Crystal record: Cd3SnSi2O8 (C2/m)

Cd3SnSi2O8 was modelled from Mg3SnSi2O8 (C2/m; itself made from Mg2SiO4 by substitution) by replacing Mg by Cd.

How was it computed?
We optimised the atoms and lattice with plane-wave HSE06 in VASP, keeping the symmetry. For comparison we relaxed it with r2SCAN (VASP) and the machine-learned potential SevenNet-l3i5.

Computing times, on virtual CPUs of a shared Intel Xeon server
Method | k-points | One run
HSE06 (VASP) | 2×2×3 | 5.1 min on 6 CPUs
r2SCAN (VASP) | 5×5×6 | 4.4 min on 6 CPUs
SCAN (VASP) | 5×5×6 | 8.8 min on 6 CPUs
Hartree-Fock (VASP) | 3×3×3 | 11 min on 16 CPUs
SevenNet-l3i5 | n/a | under 1 s on 1 CPU
One run is the wall time to compute the 14-atom cell from scratch, at fixed geometry with those k-points, plus any analysis of its bands, orbitals and charges, which differs between methods. Semilocal runs correct the energies, forces and stresses of HSE06 (VASP) for a coarse k-mesh, and a single run's time leaves them out.

Optical values are for the mean permittivity over polarisations, from direct transitions, broadened by 0.1 eV or more, and lack excitons, local fields and phonons. They have a k-mesh of their own (8×8×8), which can leave them a few per cent off. For HSE06 they come from its own bands, often on a coarser mesh. The onset of absorption is not the band gap. In tests on known crystals, it was typically 23% too low in PBEsol and 8% too low in r2SCAN, but 9% too high with the hybrid HSE06. The HSE06 k-mesh is coarse, which can put its gap about 0.1 eV off.

Where are the atoms?
The crystal is monoclinic (C2/m). Its primitive cell in POSCAR format:
Cd3SnSi2O8
1.0
5.9796 -3.137 -0.1188
5.9796 3.137 -0.1188
-0.1111 0 5.28
O Cd Si Sn
8 3 2 1
Direct
0.3317 0.3317 0.2388
0.8112 0.3881 0.1843
0.6683 0.6683 0.7612
0.7896 0.7896 0.2144
0.3881 0.8112 0.1843
0.1888 0.6119 0.8157
0.2104 0.2104 0.7856
0.6119 0.1888 0.8157
0 0.5 0.5
0 0 0
0.5 0 0.5
0.3356 0.3356 0.9316
0.6644 0.6644 0.0684
0.5 0.5 0.5

What is known of its stability?
At 0 K, SevenNet-l3i5 finds a vibration that is very soft or unstable.

What does the calculation predict?
Band gap (eV): HSE06 gives 2.66, r2SCAN gives 1.96
Formation energy (eV/atom): HSE06 gives −1.781, r2SCAN gives −1.911, SevenNet-l3i5 gives −1.718
Volume per atom (Å³): HSE06 gives 14.14, r2SCAN gives 13.85, SevenNet-l3i5 gives 15.00
Onset of strong absorption (10 per μm), in eV: HSE06 gives 3.02, r2SCAN gives 2.32

In HSE06 the gap is indirect. Hartree-Fock typically makes a semiconductor's gap 5.9 eV too wide. Hartree-Fock in the program VASP disagrees on the band gap, giving 8.64 eV.